Computed properties of Zr10SiAsSb6 (P-31m)

This crystal was built from Zr5SiSb3 (P63/mcm) by replacing 50% of the Si by As in an ordered pattern.

Structure relaxed by LDA in the program Quantum ESPRESSO. Relaxed separately: the machine-learned potential MACE-MPA-0.

Computing times, on virtual CPUs of a shared server
Method | k-points | One run
LDA (Quantum ESPRESSO) | 5×5×6 | 3 min on 16 CPUs
r2SCAN (VASP) | 5×5×6 | not given
MACE-MPA-0 | n/a | under 1 s on 1 CPU
One run is the wall time to compute the 18-atom cell from scratch, at fixed geometry with those k-points, plus any analysis of its bands, orbitals and charges, which differs between methods.

The density of states is a broadened average over interpolated bands, and can be 20% or more from the value at the Fermi level itself.

The crystal is trigonal (P-31m). Its primitive cell in POSCAR format:
Zr10SiAsSb6
1.0
8.5026 0 0
-4.2513 7.3635 0
0 0 5.7656
As Si Zr Sb
1 1 10 6
Direct
0 0 0
0 0 0.5
0.2626 0 0.252
0.2626 0.2626 0.748
0 0.7374 0.748
0 0.2626 0.252
0.7374 0.7374 0.252
0.7374 0 0.748
0.3333 0.6667 0
0.6667 0.3333 0.5
0.6667 0.3333 0
0.3333 0.6667 0.5
0.6055 0 0.2504
0.6055 0.6055 0.7496
0 0.3945 0.7496
0 0.6055 0.2504
0.3945 0.3945 0.2504
0.3945 0 0.7496

Property | LDA | MACE-MPA-0
Formation energy (eV/atom) | −0.931 | −0.831
Volume per atom (Å³) | 20.05 | 21.20
Bulk modulus (GPa) | n/a | 127
Density of states within 0.4 eV of E_F (states/eV per atom) | 0.49 | n/a

It has no band gap in LDA, and the states at the Fermi level are mainly Zr d.

At 0 K, MACE-MPA-0 finds no imaginary vibration in a supercell of 36 atoms.